Relaxed structures: WN

The amount of Ti in WN was varied, by putting it in place of one W atom in cells of 36, 16 and 8 atoms. In each cell the atoms and the lattice relaxed.

Ti substituting for W in WN (P63mc), 5.56% Ti, relaxed in PBEsol (VASP):
{"group": "R3m", "cell": {"a": 8.726, "c": 19.028}, "sites": [["N", "3a", 0, 0, 0.2295], ["N", "3a", 0, 0, 0.5658], ["N", "3a", 0, 0, 0.9039], ["N", "9b", 0.2174, 0.1087, 0.3997], ["N", "9b", 0.2176, 0.4351, 0.7293], ["N", "9b", 0.2188, 0.1094, 0.7344], ["N", "18c", 0.0044, 0.3373, 0.8999], ["Ti", "3a", 0, 0, 0.0093], ["W", "3a", 0, 0, 0.3352], ["W", "3a", 0, 0, 0.6694], ["W", "9b", 0.2206, 0.1103, 0.8392], ["W", "9b", 0.2216, 0.4431, 0.8332], ["W", "9b", 0.2219, 0.4438, 0.1701], ["W", "18c", 0.0019, 0.3393, 0.0033]]}

Ti substituting for W in WN (P63mc), 12.5% Ti, relaxed in PBEsol (VASP):
{"group": "P3m1", "cell": {"a": 5.867, "c": 6.252}, "sites": [["N", "1a", 0, 0, 0.0421], ["N", "1c", "2/3", "1/3", 0.5233], ["N", "3d", 0.1724, 0.3448, 0.5278], ["N", "3d", 0.5025, 0.005, 0.0302], ["Ti", "1a", 0, 0, 0.3645], ["W", "1c", "2/3", "1/3", 0.8376], ["W", "3d", 0.0023, 0.5011, 0.3422], ["W", "3d", 0.1658, 0.3316, 0.8439]]}

Ti substituting for W in WN (P63mc), 25% Ti, relaxed in PBEsol (VASP):
8
Lattice="2.9686 0 0 -1.4843 2.5709 0 0 0 12.2028" pbc="T T T"
N 0 1.714 0.305
Ti 0 1.714 2.229
N 1.484 0.857 3.073
W 1.484 0.857 5.052
N 0 1.714 6.235
W 0 1.714 8.209
N 1.484 0.857 9.342
W 1.484 0.857 11.315
